Relaxed structures: La8P3NS3

Biaxial strain was applied to La8P3NS3 in the (10-10) plane. Positive strain is tensile. Indices refer to the conventional cell of the ordered crystal (R-3m). On the cubic axes of the simpler crystal in which P and S aren't told apart, (10-10) is of the type {211}. The atoms and the rest of the lattice relaxed, so that the only stress is the imposed one.

La8P3NS3 (R-3m), -2% biaxial strain in the (10-10) plane, relaxed in PBEsol (Quantum ESPRESSO):
{"group": "C2/m", "cell": {"a": 13.905, "b": 8.104, "c": 8.226, "beta": 123.22}, "sites": [["La", "4i", 0.2271, 0, 0.2251], ["La", "4i", 0.2494, 0, 0.7494], ["La", "8j", 0.0013, 0.2287, 0.7725], ["N", "2a", 0, 0, 0], ["P", "2c", 0, 0, 0.5], ["P", "4e", 0.25, 0.25, 0], ["S", "2b", 0, 0.5, 0], ["S", "4f", 0.25, 0.25, 0.5]]}

La8P3NS3 (R-3m), -1% biaxial strain in the (10-10) plane, relaxed in PBEsol (Quantum ESPRESSO):
{"group": "C2/m", "cell": {"a": 14.052, "b": 8.187, "c": 8.219, "beta": 124.02}, "sites": [["La", "4i", 0.2274, 0, 0.2255], ["La", "4i", 0.2493, 0, 0.75], ["La", "8j", 0.001, 0.2278, 0.7724], ["N", "2a", 0, 0, 0], ["P", "2c", 0, 0, 0.5], ["P", "4e", 0.25, 0.25, 0], ["S", "2b", 0, 0.5, 0], ["S", "4f", 0.25, 0.25, 0.5]]}

La8P3NS3 (R-3m), +1% biaxial strain in the (10-10) plane, relaxed in PBEsol (Quantum ESPRESSO):
{"group": "C2/m", "cell": {"a": 14.186, "b": 8.352, "c": 8.213, "beta": 124.7}, "sites": [["La", "4i", 0.2276, 0, 0.2288], ["La", "4i", 0.2492, 0, 0.747], ["La", "8j", 0.0006, 0.2258, 0.2287], ["N", "2a", 0, 0, 0], ["P", "2c", 0, 0, 0.5], ["P", "4f", 0.25, 0.25, 0.5], ["S", "2b", 0, 0.5, 0], ["S", "4e", 0.25, 0.25, 0]]}

La8P3NS3 (R-3m), +2% biaxial strain in the (10-10) plane, relaxed in PBEsol (Quantum ESPRESSO):
{"group": "C2/m", "cell": {"a": 14.05, "b": 8.435, "c": 8.213, "beta": 123.88}, "sites": [["La", "4i", 0.2275, 0, 0.2283], ["La", "4i", 0.2493, 0, 0.746], ["La", "8j", 0.0003, 0.2245, 0.2283], ["N", "2a", 0, 0, 0], ["P", "2c", 0, 0, 0.5], ["P", "4f", 0.25, 0.25, 0.5], ["S", "2b", 0, 0.5, 0], ["S", "4e", 0.25, 0.25, 0]]}

La8P3NS3 (R-3m), +2% biaxial strain in the (10-10) plane, relaxed in r2SCAN (VASP):
{"group": "C2/m", "cell": {"a": 14.255, "b": 8.544, "c": 8.331, "beta": 124.07}, "sites": [["La", "4i", 0.2291, 0, 0.2312], ["La", "4i", 0.2487, 0, 0.7439], ["La", "8j", 0.001, 0.2256, 0.2313], ["N", "2a", 0, 0, 0], ["P", "2c", 0, 0, 0.5], ["P", "4f", 0.25, 0.25, 0.5], ["S", "2b", 0, 0.5, 0], ["S", "4e", 0.25, 0.25, 0]]}

La8P3NS3 (R-3m), +2% biaxial strain in the (10-10) plane, other dimensions held, relaxed in PBEsol (Quantum ESPRESSO):
{"group": "C2/m", "cell": {"a": 14.324, "b": 8.435, "c": 8.324, "beta": 125.0}, "sites": [["La", "4i", 0.2268, 0, 0.2286], ["La", "4i", 0.2491, 0, 0.7459], ["La", "8j", 0.0007, 0.2238, 0.2274], ["N", "2a", 0, 0, 0], ["P", "2c", 0, 0, 0.5], ["P", "4f", 0.25, 0.25, 0.5], ["S", "2b", 0, 0.5, 0], ["S", "4e", 0.25, 0.25, 0]]}
